Relaxed structures: Nb2Ir2In

In Nb2Ir2In, one In atom in 6 was replaced by Ge or Sn. All runs used one cell of 30 atoms, in which the atoms and the lattice relaxed.

Nb2Ir2In (P4/mbm), relaxed in r2SCAN+D3(BJ):
{"group": "P4/mbm", "cell": {"a": 7.67, "c": 2.929}, "sites": [["In", "2b", 0, 0, 0.5], ["Ir", "4h", 0.1286, 0.3714, 0.5], ["Nb", "4g", 0.1645, 0.6645, 0]]}

Nb2Ir2In (P4/mbm), relaxed in HSE06:
{"group": "P4/mbm", "cell": {"a": 7.674, "c": 2.927}, "sites": [["In", "2b", 0, 0, 0.5], ["Ir", "4h", 0.1283, 0.3717, 0.5], ["Nb", "4g", 0.1641, 0.6641, 0]]}

Ge substituting for In in Nb2Ir2In (P4/mbm), 1 in 6, relaxed in r2SCAN:
{"group": "P4/m", "cell": {"a": 7.7, "c": 8.792}, "sites": [["Ge", "1a", 0, 0, 0], ["In", "1c", 0.5, 0.5, 0], ["In", "2g", 0, 0, 0.3293], ["In", "2h", 0.5, 0.5, 0.3332], ["Ir", "4j", 0.1291, 0.3713, 0], ["Ir", "8l", 0.1284, 0.3708, 0.3326], ["Nb", "4k", 0.1643, 0.665, 0.5], ["Nb", "8l", 0.163, 0.6644, 0.1661]]}

Ge substituting for In in Nb2Ir2In (P4/mbm), 1 in 6, relaxed in PBEsol:
{"group": "P4/m", "cell": {"a": 7.654, "c": 8.742}, "sites": [["Ge", "1a", 0, 0, 0], ["In", "1c", 0.5, 0.5, 0], ["In", "2g", 0, 0, 0.3295], ["In", "2h", 0.5, 0.5, 0.3332], ["Ir", "4j", 0.1287, 0.3713, 0], ["Ir", "8l", 0.1283, 0.3712, 0.3327], ["Nb", "4k", 0.1645, 0.6653, 0.5], ["Nb", "8l", 0.1634, 0.6649, 0.1662]]}

Ge substituting for In in Nb2Ir2In (P4/mbm), 1 in 6, relaxed in r2SCAN+D3(BJ):
{"group": "P4/m", "cell": {"a": 7.662, "c": 8.763}, "sites": [["Ge", "1a", 0, 0, 0], ["In", "1c", 0.5, 0.5, 0], ["In", "2g", 0, 0, 0.3294], ["In", "2h", 0.5, 0.5, 0.3332], ["Ir", "4j", 0.129, 0.3712, 0], ["Ir", "8l", 0.1284, 0.3709, 0.3326], ["Nb", "4k", 0.1647, 0.6655, 0.5], ["Nb", "8l", 0.1634, 0.665, 0.1661]]}

Ge substituting for In in Nb2Ir2In (P4/mbm), 1 in 6, relaxed in HSE06:
{"group": "P4/m", "cell": {"a": 7.665, "c": 8.756}, "sites": [["Ge", "1a", 0, 0, 0], ["In", "1c", 0.5, 0.5, 0], ["In", "2g", 0, 0, 0.3293], ["In", "2h", 0.5, 0.5, 0.3332], ["Ir", "4j", 0.1285, 0.3713, 0], ["Ir", "8l", 0.1281, 0.3711, 0.3326], ["Nb", "4k", 0.1644, 0.665, 0.5], ["Nb", "8l", 0.1631, 0.6645, 0.1662]]}

Sn substituting for In in Nb2Ir2In (P4/mbm), 1 in 6, relaxed in r2SCAN:
{"group": "P4/m", "cell": {"a": 7.713, "c": 8.815}, "sites": [["In", "1c", 0.5, 0.5, 0], ["In", "2g", 0, 0, 0.3347], ["In", "2h", 0.5, 0.5, 0.3334], ["Ir", "4j", 0.1288, 0.3715, 0], ["Ir", "8l", 0.1285, 0.3711, 0.3331], ["Nb", "4k", 0.1644, 0.6644, 0.5], ["Nb", "8l", 0.1643, 0.6632, 0.167], ["Sn", "1a", 0, 0, 0]]}

Sn substituting for In in Nb2Ir2In (P4/mbm), 1 in 6, relaxed in PBEsol:
{"group": "P4/m", "cell": {"a": 7.667, "c": 8.763}, "sites": [["In", "1c", 0.5, 0.5, 0], ["In", "2g", 0, 0, 0.3348], ["In", "2h", 0.5, 0.5, 0.3334], ["Ir", "4j", 0.1285, 0.3717, 0], ["Ir", "8l", 0.1283, 0.3714, 0.3331], ["Nb", "4k", 0.1647, 0.6646, 0.5], ["Nb", "8l", 0.1646, 0.6636, 0.167], ["Sn", "1a", 0, 0, 0]]}

Sn substituting for In in Nb2Ir2In (P4/mbm), 1 in 6, relaxed in r2SCAN+D3(BJ):
{"group": "P4/m", "cell": {"a": 7.675, "c": 8.784}, "sites": [["In", "1c", 0.5, 0.5, 0], ["In", "2g", 0, 0, 0.3348], ["In", "2h", 0.5, 0.5, 0.3334], ["Ir", "4j", 0.1287, 0.3715, 0], ["Ir", "8l", 0.1285, 0.3712, 0.3331], ["Nb", "4k", 0.1648, 0.6648, 0.5], ["Nb", "8l", 0.1647, 0.6637, 0.167], ["Sn", "1a", 0, 0, 0]]}

Sn substituting for In in Nb2Ir2In (P4/mbm), 1 in 6, relaxed in HSE06:
{"group": "P4/m", "cell": {"a": 7.679, "c": 8.776}, "sites": [["In", "1c", 0.5, 0.5, 0], ["In", "2g", 0, 0, 0.3346], ["In", "2h", 0.5, 0.5, 0.3334], ["Ir", "4j", 0.1283, 0.3716, 0], ["Ir", "8l", 0.1283, 0.3715, 0.3331], ["Nb", "4k", 0.1643, 0.6644, 0.5], ["Nb", "8l", 0.1642, 0.6633, 0.167], ["Sn", "1a", 0, 0, 0]]}
